Monoclinic MgGe4Se5 from first principles

This crystal was derived from MgPb4Se5 (C2/m; itself made from PbSe by substitution) by replacing Pb by Ge.

The DFT code relaxed the cell in HSE06, with the DFT code's soft PAW datasets, plane waves to 420 eV, Gaussian smearing of 0.02 eV. That geometry also served for the hybrid PBE0. A copy was also relaxed with r2SCAN and the machine-learned potential SevenNet-l3i5.

Computing times, on virtual CPUs of a shared AMD EPYC server
Method | k-points | One run
HSE06 | 7×7×7 | 72 s on 12 CPUs
r2SCAN | 7×7×7 | 96 s on 2 CPUs
PBE0 | 4×4×4 | 98 s on 2 CPUs
SevenNet-l3i5 | n/a | under 1 s on 1 CPU
One run is the wall time to compute the 10-atom cell from scratch, at fixed geometry with those k-points, plus any analysis of its bands, orbitals and charges, which differs between methods.

A machine-learned potential finds that this structure, once disturbed, distorts and gains at least 9 meV per atom. PBE0 is a global hybrid on PBE. PBE0 typically makes a semiconductor's gap 0.5 eV too wide.

The crystal is monoclinic (C2/m). Its primitive cell in POSCAR format:
MgGe4Se5
1.0
0 -3.9677 0
-6.5728 1.9838 -0.0043
-1.7982 1.9838 -8.4566
Mg Se Ge
1 5 4
Direct
0 0.5 0.5
0.1968 0.5999 0.7937
0.404 0.2096 0.5985
0.596 0.7904 0.4015
0.8032 0.4001 0.2063
0 0 0
0.407 0.7039 0.1102
0.593 0.2961 0.8898
0.7951 0.8886 0.7017
0.2049 0.1114 0.2983

Mg has 6 Se at 2.75 to 2.76 Å; Ge has 6 Se at 2.70 to 2.96 Å.

Property | Method and value
Band gap (eV) | HSE06 gives 0.79, r2SCAN gives 0.62, PBE0 gives 1.32
Formation energy (eV/atom) | HSE06 gives −0.384, r2SCAN gives −0.382, SevenNet-l3i5 gives −0.398
Volume per atom (Å³) | HSE06 gives 22.05, r2SCAN gives 22.12, SevenNet-l3i5 gives 22.75
Bulk modulus (GPa) | SevenNet-l3i5 gives 55
Harmonic-mean hole mass (m_e) | r2SCAN gives 0.09
Shear modulus (GPa) | SevenNet-l3i5 gives 32

In HSE06 the gap is nearly direct.

At 0 K, PBEsol in a DFT program finds it unstable, with imaginary vibration at the zone centre (down to 29i cm⁻¹).